Relaxed structures: LiCuZrS3

Biaxial strain was applied to LiCuZrS3 in the (001) plane. Positive strain is tensile. Indices refer to the conventional cell of the ordered crystal (Cmcm). The atoms and the rest of the lattice relaxed, so that the only stress is the imposed one.

LiCuZrS3 (Cmcm), +0.75% biaxial strain in the (001) plane, relaxed in PBE (VASP):
{"group": "Cmcm", "cell": {"a": 3.682, "b": 12.441, "c": 9.755}, "sites": [["Cu", "4c", 0, 0.4764, 0.25], ["Li", "4c", 0, 0.2423, 0.75], ["S", "4c", 0, 0.0908, 0.25], ["S", "8f", 0, 0.3642, 0.0658], ["Zr", "4a", 0, 0, 0]]}

LiCuZrS3 (Cmcm), +1.5% biaxial strain in the (001) plane, relaxed in PBE (VASP):
{"group": "Cmcm", "cell": {"a": 3.709, "b": 12.534, "c": 9.736}, "sites": [["Cu", "4c", 0, 0.4772, 0.25], ["Li", "4c", 0, 0.2422, 0.75], ["S", "4c", 0, 0.0901, 0.25], ["S", "8f", 0, 0.3656, 0.0656], ["Zr", "4a", 0, 0, 0]]}

LiCuZrS3 (Cmcm), +2.25% biaxial strain in the (001) plane, relaxed in PBE (VASP):
{"group": "Cmcm", "cell": {"a": 3.737, "b": 12.627, "c": 9.716}, "sites": [["Cu", "4c", 0, 0.4782, 0.25], ["Li", "4c", 0, 0.2413, 0.75], ["S", "4c", 0, 0.0895, 0.25], ["S", "8f", 0, 0.3669, 0.0654], ["Zr", "4a", 0, 0, 0]]}

LiCuZrS3 (Cmcm), +2.25% biaxial strain in the (001) plane, other dimensions held, relaxed in PBE (VASP):
{"group": "Cmcm", "cell": {"a": 3.737, "b": 12.627, "c": 9.775}, "sites": [["Cu", "4c", 0, 0.4778, 0.25], ["Li", "4c", 0, 0.2439, 0.75], ["S", "4c", 0, 0.0892, 0.25], ["S", "8f", 0, 0.3672, 0.0656], ["Zr", "4a", 0, 0, 0]]}
